Crystal record: MnZnF4 (P21/c)

The starting structure is a calculated one from the Alexandria database (agm003734392).

Method
HSE06: hybrid DFT (VASP), gave the structure
r2SCAN: meta-GGA DFT (VASP), relaxed for itself
LDA+U: local-orbital DFT (GPAW; U = 3.9 eV on Mn 3d), at the HSE06 geometry

Computing times, on virtual CPUs of a shared Intel Xeon server
Method | k-points | One run
HSE06 (VASP) | 2×3×2 | not given
r2SCAN (VASP) | 5×6×5 | not given
LDA+U (GPAW) | 5×6×5 | 16 min on 4 CPUs
HSEsol (VASP) | 3×3×3 | not given
PBEsol+DMFT (w2dynamics) | 8×6×6 | not given
One run is the wall time to compute the 12-atom cell from scratch, at fixed geometry with those k-points, plus any analysis of its bands, orbitals and charges, which differs between methods. Semilocal runs correct the energies, forces and stresses of HSE06 (VASP) for a coarse k-mesh, and a single run's time leaves them out. DMFT's k-points and times are for primitive cells, which can have fewer atoms, and one run covers its bands and all the iterations of its loop.

The formation energy's elemental references include antiferromagnetic fcc Mn. The HSE06 k-mesh is coarse, which can put its gap about 0.1 eV off. Bulk MnZnF4 was computed with parallel spins. At its relaxed geometry under PBEsol, one antiparallel start ends about 30 meV per magnetic atom lower, so the moment, gap and stability given are not the ground state's.

Structure
The crystal is monoclinic (P21/c). Its primitive cell in extended XYZ format, in Å:
12
Lattice="5.7944 0 0.0126 0 4.8434 0 -2.1861 0 5.3702" pbc="T T T"
F -0.995 3.405 4.509
F 4.603 1.438 0.874
F 3.51 0.984 3.559
F 0.098 3.86 1.823
F 1.667 0.895 0.767
F 1.942 3.948 4.616
F 3.035 3.317 1.931
F 0.573 1.526 3.452
Mn 2.897 2.422 0.006
Mn 1.804 0 2.691
Zn -1.093 2.422 2.685
Zn 0 0 0

Properties
Property | HSE06 | r2SCAN | LDA+U
Band gap (eV) | 3.63 | 1.73 | 1.95
Formation energy (eV/atom) | −2.710 | −2.757 | n/a
Spin moment per atom (μB) | 0.83 | 0.83 | 0.83
Volume per atom (Å³) | 12.57 | 12.31 | n/a

In HSE06 the valence edge is mainly Mn d and F p; the conduction edge is mainly Zn s, F s and Mn s. PBEsol in the program Quantum ESPRESSO disagrees on the band gap, giving 0.72 eV. SOGGA typically makes a semiconductor's gap 1.2 eV too narrow. SOGGA in the program VASP disagrees on the band gap, giving 0.78 eV. Dynamical mean-field theory (PBEsol+DMFT in w2dynamics; U = 6.8 eV and J = 0.76 eV on Mn d; a static U of 12 eV on F p) describes the paramagnet at 600 K. Such results depend on U and J, and a gap is typically 0.6 eV off. The paramagnet is an insulator, whose gap is set by a wide band with few states. It has a gap of about 5.3 eV and unscreened d moments of up to 4.9 μB.

Stability
At 0 K, PBEsol in the program Quantum ESPRESSO finds no imaginary vibration at the zone centre.